Computed properties of Pt4NbW3 (I4/mmm)

Pt4NbW3 was derived from CoV (P4/mmm) by replacing 25% of the V by Nb in an ordered pattern, then replacing Co by Pt, then replacing V by W.

How was it computed?
The geometry is from r2SCAN (500 eV cutoff) under symmetry constraints. Values from the hybrid HSE06 and PBEsol follow a separate relaxation.

Computing times, on virtual CPUs of a shared Intel Xeon server
Method | k-points | One run
r2SCAN | 9×9×9 | 4.1 min on 1 CPU
PBEsol | 9×9×9 | 2.1 min on 1 CPU
r2SCAN+D3(BJ) | 9×9×9 | 4 min on 2 CPUs
HSE12 | 7×7×7 | 2 min on 8 CPUs
HSE06 | 7×7×7 | 95 s on 8 CPUs
One run is the wall time to compute the 8-atom cell from scratch, at fixed geometry with those k-points, plus any analysis of its bands, orbitals and charges, which differs between methods.

HSE06 tends to make a metal's bands too wide and its moments too large, so a GGA is often nearer to measurement. The density of states is a broadened average over interpolated bands, and can be 20% or more from the value at the Fermi level itself.

What does the calculation predict?
Property | Method and value
Formation energy (eV/atom) | r2SCAN gives −0.308, HSE06 gives −0.351, PBEsol gives −0.330
Volume per atom (Å³) | r2SCAN gives 15.47, HSE06 gives 15.30, PBEsol gives 15.25
Bulk modulus (GPa) | PBEsol gives 307
Density of states at E_F (states/eV per atom) | r2SCAN gives 0.65, HSE06 gives 0.44, PBEsol gives 0.69
Shear modulus (GPa) | PBEsol gives 153
Debye temperature from elasticity (K) | PBEsol gives 376

It has no band gap in r2SCAN, and the states at the Fermi level are mainly W d and Pt d. It has none in HSE12 or HSE06 either. With 12×12×12 k-points in place of 9×9×9, r2SCAN gives a density of states at E_F of 0.74 states/eV per atom.

What is known of its stability?
At 0 K, r2SCAN finds no imaginary vibration at the zone centre.

Where are the atoms?
{"space_group": "I4/mmm (No. 139)", "abc_angstrom": [5.468, 5.468, 8.28], "angles": [90, 90, 90], "sites": [["Nb", "2a", 0, 0, 0], ["W", "4c", 0, 0.5, 0], ["W", "2b", 0, 0, 0.5], ["Pt", "8f", 0.25, 0.25, 0.25]]}